Relaxed structures: Hf6CoSe2

A uniaxial stress strained Hf6CoSe2 along [1-100]. Positive strain is tensile. Indices refer to the conventional cell of the ordered crystal (P-62m). The atoms and the rest of the lattice relaxed, so that the only stress is the imposed one.

Hf6CoSe2 (P-62m), relaxed in PBEsol (GPAW):
{"group": "P-62m", "cell": {"a": 7.396, "c": 3.464}, "sites": [["Co", "1a", 0, 0, 0], ["Hf", "3f", 0, 0.5897, 0], ["Hf", "3g", 0, 0.246, 0.5], ["Se", "2d", "1/3", "2/3", 0.5]]}

Hf6CoSe2 (P-62m), relaxed in rVV10 (our DFT code):
{"group": "P-62m", "cell": {"a": 7.547, "c": 3.512}, "sites": [["Co", "1a", 0, 0, 0], ["Hf", "3f", 0, 0.5916, 0], ["Hf", "3g", 0, 0.2452, 0.5], ["Se", "2d", "1/3", "2/3", 0.5]]}

Hf6CoSe2 (P-62m), relaxed in r2SCAN+rVV10 (our DFT code):
{"group": "P-62m", "cell": {"a": 7.409, "c": 3.482}, "sites": [["Co", "1a", 0, 0, 0], ["Hf", "3f", 0, 0.5892, 0], ["Hf", "3g", 0, 0.2449, 0.5], ["Se", "2d", "1/3", "2/3", 0.5]]}

Hf6CoSe2 (P-62m), relaxed in HSE06 (our DFT code):
{"group": "P-62m", "cell": {"a": 7.458, "c": 3.479}, "sites": [["Co", "1a", 0, 0, 0], ["Hf", "3f", 0, 0.5888, 0], ["Hf", "3g", 0, 0.2434, 0.5], ["Se", "2d", "1/3", "2/3", 0.5]]}

Hf6CoSe2 (P-62m), +0.8% uniaxial strain along [1-100], relaxed in r2SCAN (our DFT code):
{"group": "Amm2", "cell": {"a": 3.484, "b": 12.986, "c": 7.424}, "sites": [["Co", "2a", 0, 0, 0.9998], ["Hf", "2a", 0, 0, 0.5894], ["Hf", "2b", 0.5, 0, 0.2445], ["Hf", "4d", 0, 0.2053, 0.2053], ["Hf", "4e", 0.5, 0.1222, 0.8779], ["Se", "4e", 0.5, 0.1668, 0.5]]}

Hf6CoSe2 (P-62m), +0.8% uniaxial strain along [1-100], relaxed in PBEsol (GPAW):
{"group": "Amm2", "cell": {"a": 3.455, "b": 12.911, "c": 7.38}, "sites": [["Co", "2a", 0, 0, 0.9997], ["Hf", "2a", 0, 0, 0.5899], ["Hf", "2b", 0.5, 0, 0.246], ["Hf", "4d", 0, 0.2051, 0.2051], ["Hf", "4e", 0.5, 0.123, 0.8772], ["Se", "4e", 0.5, 0.1667, 0.4999]]}

Hf6CoSe2 (P-62m), +0.8% uniaxial strain along [1-100], relaxed in rVV10 (our DFT code):
{"group": "Amm2", "cell": {"a": 3.504, "b": 13.176, "c": 7.529}, "sites": [["Co", "2a", 0, 0, 0.9996], ["Hf", "2a", 0, 0, 0.5916], ["Hf", "2b", 0.5, 0, 0.2452], ["Hf", "4d", 0, 0.2042, 0.2043], ["Hf", "4e", 0.5, 0.1226, 0.8776], ["Se", "4e", 0.5, 0.1667, 0.5]]}

Hf6CoSe2 (P-62m), +0.8% uniaxial strain along [1-100], relaxed in r2SCAN+rVV10 (our DFT code):
{"group": "Amm2", "cell": {"a": 3.472, "b": 12.936, "c": 7.396}, "sites": [["Co", "2a", 0, 0, 0.9998], ["Hf", "2a", 0, 0, 0.5893], ["Hf", "2b", 0.5, 0, 0.2449], ["Hf", "4d", 0, 0.2054, 0.2053], ["Hf", "4e", 0.5, 0.1224, 0.8777], ["Se", "4e", 0.5, 0.1667, 0.5]]}

Hf6CoSe2 (P-62m), +0.8% uniaxial strain along [1-100], relaxed in HSE06 (our DFT code):
{"group": "Amm2", "cell": {"a": 3.471, "b": 13.02, "c": 7.442}, "sites": [["Co", "2a", 0, 0, 0.9996], ["Hf", "2a", 0, 0, 0.5887], ["Hf", "2b", 0.5, 0, 0.2432], ["Hf", "4d", 0, 0.2055, 0.2057], ["Hf", "4e", 0.5, 0.1217, 0.8784], ["Se", "4e", 0.5, 0.1668, 0.5002]]}

Hf6CoSe2 (P-62m), +1.6% uniaxial strain along [1-100], relaxed in r2SCAN (our DFT code):
{"group": "Amm2", "cell": {"a": 3.475, "b": 13.089, "c": 7.41}, "sites": [["Co", "2a", 0, 0, 0.9994], ["Hf", "2a", 0, 0, 0.5894], ["Hf", "2b", 0.5, 0, 0.2444], ["Hf", "4d", 0, 0.2053, 0.2053], ["Hf", "4e", 0.5, 0.1222, 0.8781], ["Se", "4e", 0.5, 0.1668, 0.5001]]}

Hf6CoSe2 (P-62m), +1.6% uniaxial strain along [1-100], relaxed in PBEsol (GPAW):
{"group": "Amm2", "cell": {"a": 3.447, "b": 13.014, "c": 7.363}, "sites": [["Co", "2a", 0, 0, 0.9993], ["Hf", "2a", 0, 0, 0.59], ["Hf", "2b", 0.5, 0, 0.246], ["Hf", "4d", 0, 0.2052, 0.2051], ["Hf", "4e", 0.5, 0.123, 0.8774], ["Se", "4e", 0.5, 0.1668, 0.5]]}

Hf6CoSe2 (P-62m), +1.6% uniaxial strain along [1-100], relaxed in rVV10 (our DFT code):
{"group": "Amm2", "cell": {"a": 3.495, "b": 13.281, "c": 7.512}, "sites": [["Co", "2a", 0, 0, 0.999], ["Hf", "2a", 0, 0, 0.5916], ["Hf", "2b", 0.5, 0, 0.2451], ["Hf", "4d", 0, 0.2041, 0.2043], ["Hf", "4e", 0.5, 0.1227, 0.8777], ["Se", "4e", 0.5, 0.1668, 0.5001]]}

Hf6CoSe2 (P-62m), +1.6% uniaxial strain along [1-100], relaxed in r2SCAN+rVV10 (our DFT code):
{"group": "Amm2", "cell": {"a": 3.463, "b": 13.039, "c": 7.382}, "sites": [["Co", "2a", 0, 0, 0.9994], ["Hf", "2a", 0, 0, 0.5893], ["Hf", "2b", 0.5, 0, 0.2449], ["Hf", "4d", 0, 0.2053, 0.2053], ["Hf", "4e", 0.5, 0.1224, 0.8779], ["Se", "4e", 0.5, 0.1668, 0.5]]}

Hf6CoSe2 (P-62m), +1.6% uniaxial strain along [1-100], relaxed in HSE06 (our DFT code):
{"group": "Amm2", "cell": {"a": 3.463, "b": 13.123, "c": 7.428}, "sites": [["Co", "2a", 0, 0, 0.999], ["Hf", "2a", 0, 0, 0.5885], ["Hf", "2b", 0.5, 0, 0.2429], ["Hf", "4d", 0, 0.2054, 0.2059], ["Hf", "4e", 0.5, 0.1216, 0.8785], ["Se", "4e", 0.5, 0.1669, 0.5004]]}

Hf6CoSe2 (P-62m), +2.4% uniaxial strain along [1-100], relaxed in r2SCAN (our DFT code):
{"group": "Amm2", "cell": {"a": 3.467, "b": 13.192, "c": 7.395}, "sites": [["Co", "2a", 0, 0, 0.9988], ["Hf", "2a", 0, 0, 0.5893], ["Hf", "2b", 0.5, 0, 0.2443], ["Hf", "4d", 0, 0.2053, 0.2053], ["Hf", "4e", 0.5, 0.1222, 0.8782], ["Se", "4e", 0.5, 0.1668, 0.5002]]}

Hf6CoSe2 (P-62m), +2.4% uniaxial strain along [1-100], relaxed in PBEsol (GPAW):
{"group": "Amm2", "cell": {"a": 3.438, "b": 13.116, "c": 7.349}, "sites": [["Co", "2a", 0, 0, 0.9988], ["Hf", "2a", 0, 0, 0.5901], ["Hf", "2b", 0.5, 0, 0.2459], ["Hf", "4d", 0, 0.2052, 0.205], ["Hf", "4e", 0.5, 0.1231, 0.8775], ["Se", "4e", 0.5, 0.1668, 0.5]]}

Hf6CoSe2 (P-62m), +2.4% uniaxial strain along [1-100], relaxed in rVV10 (our DFT code):
{"group": "Amm2", "cell": {"a": 3.487, "b": 13.385, "c": 7.497}, "sites": [["Co", "2a", 0, 0, 0.9984], ["Hf", "2a", 0, 0, 0.5916], ["Hf", "2b", 0.5, 0, 0.245], ["Hf", "4d", 0, 0.2041, 0.2044], ["Hf", "4e", 0.5, 0.1227, 0.8779], ["Se", "4e", 0.5, 0.1668, 0.5003]]}

Hf6CoSe2 (P-62m), +2.4% uniaxial strain along [1-100], relaxed in r2SCAN+rVV10 (our DFT code):
{"group": "Amm2", "cell": {"a": 3.455, "b": 13.142, "c": 7.367}, "sites": [["Co", "2a", 0, 0, 0.9989], ["Hf", "2a", 0, 0, 0.5893], ["Hf", "2b", 0.5, 0, 0.2448], ["Hf", "4d", 0, 0.2053, 0.2054], ["Hf", "4e", 0.5, 0.1224, 0.878], ["Se", "4e", 0.5, 0.1668, 0.5001]]}

Hf6CoSe2 (P-62m), +2.4% uniaxial strain along [1-100], relaxed in HSE06 (our DFT code):
{"group": "Amm2", "cell": {"a": 3.455, "b": 13.227, "c": 7.413}, "sites": [["Co", "2a", 0, 0, 0.9983], ["Hf", "2a", 0, 0, 0.5883], ["Hf", "2b", 0.5, 0, 0.2426], ["Hf", "4d", 0, 0.2054, 0.2061], ["Hf", "4e", 0.5, 0.1217, 0.8786], ["Se", "4e", 0.5, 0.1669, 0.5007]]}

Hf6CoSe2 (P-62m), +2.4% uniaxial strain along [1-100], other dimensions held, relaxed in r2SCAN (our DFT code):
{"group": "Amm2", "cell": {"a": 3.494, "b": 13.192, "c": 7.438}, "sites": [["Co", "2a", 0, 0, 0.9991], ["Hf", "2a", 0, 0, 0.5893], ["Hf", "2b", 0.5, 0, 0.2438], ["Hf", "4d", 0, 0.2052, 0.2054], ["Hf", "4e", 0.5, 0.1219, 0.8784], ["Se", "4e", 0.5, 0.1669, 0.5002]]}

Hf6CoSe2 (P-62m), +2.4% uniaxial strain along [1-100], other dimensions held, relaxed in PBEsol (GPAW):
{"group": "Amm2", "cell": {"a": 3.465, "b": 13.116, "c": 7.395}, "sites": [["Co", "2a", 0, 0, 0.9991], ["Hf", "2a", 0, 0, 0.5901], ["Hf", "2b", 0.5, 0, 0.2453], ["Hf", "4d", 0, 0.2051, 0.2051], ["Hf", "4e", 0.5, 0.1227, 0.8777], ["Se", "4e", 0.5, 0.1668, 0.5]]}

Hf6CoSe2 (P-62m), +2.4% uniaxial strain along [1-100], other dimensions held, relaxed in rVV10 (our DFT code):
{"group": "Amm2", "cell": {"a": 3.512, "b": 13.385, "c": 7.547}, "sites": [["Co", "2a", 0, 0, 0.9988], ["Hf", "2a", 0, 0, 0.5916], ["Hf", "2b", 0.5, 0, 0.2444], ["Hf", "4d", 0, 0.204, 0.2043], ["Hf", "4e", 0.5, 0.1223, 0.878], ["Se", "4e", 0.5, 0.1668, 0.5002]]}

Hf6CoSe2 (P-62m), +2.4% uniaxial strain along [1-100], other dimensions held, relaxed in r2SCAN+rVV10 (our DFT code):
{"group": "Amm2", "cell": {"a": 3.482, "b": 13.142, "c": 7.409}, "sites": [["Co", "2a", 0, 0, 0.9991], ["Hf", "2a", 0, 0, 0.5893], ["Hf", "2b", 0.5, 0, 0.2442], ["Hf", "4d", 0, 0.2053, 0.2054], ["Hf", "4e", 0.5, 0.1221, 0.8782], ["Se", "4e", 0.5, 0.1668, 0.5001]]}

Hf6CoSe2 (P-62m), +2.4% uniaxial strain along [1-100], other dimensions held, relaxed in HSE06 (our DFT code):
{"group": "Amm2", "cell": {"a": 3.48, "b": 13.227, "c": 7.457}, "sites": [["Co", "2a", 0, 0, 0.9986], ["Hf", "2a", 0, 0, 0.5884], ["Hf", "2b", 0.5, 0, 0.2421], ["Hf", "4d", 0, 0.2053, 0.206], ["Hf", "4e", 0.5, 0.1213, 0.8788], ["Se", "4e", 0.5, 0.1669, 0.5006]]}
